Monoclinic Ca2Sc3GaTe8 from first principles

Ca2Sc3GaTe8 was derived from CaAl2Te4 (Cccm) by replacing 25% of the Al by Ga in an ordered pattern, then replacing Al by Sc.

How was it computed?
The geometry is from r2SCAN (our DFT code, 500 eV cutoff) under symmetry constraints. Single-point runs followed with the hybrid HSE06 (our DFT code). Values from PBEsol (our DFT code) follow a separate relaxation.

Computing times, on virtual CPUs of a shared AMD EPYC server
Method | k-points | One run
r2SCAN (our DFT code) | 4×4×2 | 1.9 min on 2 CPUs
PBEsol (our DFT code) | 4×4×2 | 90 s on 1 CPU
rSCAN (VASP) | 4×4×2 | not given
HLE17 (VASP) | 4×4×2 | not given
HSE06 (our DFT code) | 2×2×1 | 48 s on 1 CPU
DD-r2SCANH (VASP) | 2×2×1 | not given
One run is the wall time to compute the 14-atom cell from scratch, at fixed geometry with those k-points, plus any analysis of its bands, orbitals and charges, which differs between methods. One run of DD-r2SCANH (VASP) leaves out the run for its permittivity.

The cell's proportions changed by 25% as it relaxed. A machine-learned potential finds that this structure, once disturbed, distorts and gains at least 46 meV per atom. Spin-orbit coupling is left out of the properties listed below, though the crystal holds Te.

Where are the atoms?
The crystal is monoclinic, Pm (No. 6), with a = 6.000 Å, b = 11.706 Å, c = 7.254 Å, β = 113.3°. Its sites are Ga 1a (0.793, 0, 0.256); Sc 1a (0.197, 0, 0.744), 1b (0.337, 1/2, 0.703), 1b (0.633, 1/2, 0.269); Ca 2c (0.019, 0.2449, 0.054); Te 2c (0.001, 0.1805, 0.477), 2c (0.483, 0.3192, 0.983), 1a (0.335, 0, 0.170), 1a (0.731, 0, 0.860), 1b (0.135, 1/2, 0.276), 1b (0.834, 1/2, 0.693).

What is known of its stability?
At 0 K, r2SCAN finds a vibration that is very soft or unstable.

What does the calculation predict?
Method | Band gap (eV) | Formation energy (eV/atom) | Volume per atom (Å³) | Harmonic-mean electron mass (m_e)
r2SCAN | 1.05 | −1.224 | 33.42 | 0.708
HSE06 | 1.51 | n/a | n/a | n/a
PBEsol | 0.64 | −1.014 | 31.24 | 0.547

In r2SCAN the gap is direct; the valence edge is mainly Te p; the conduction edge is mainly Sc d. HLE17 in the program VASP disagrees on the harmonic-mean electron mass, giving 1.023 m_e.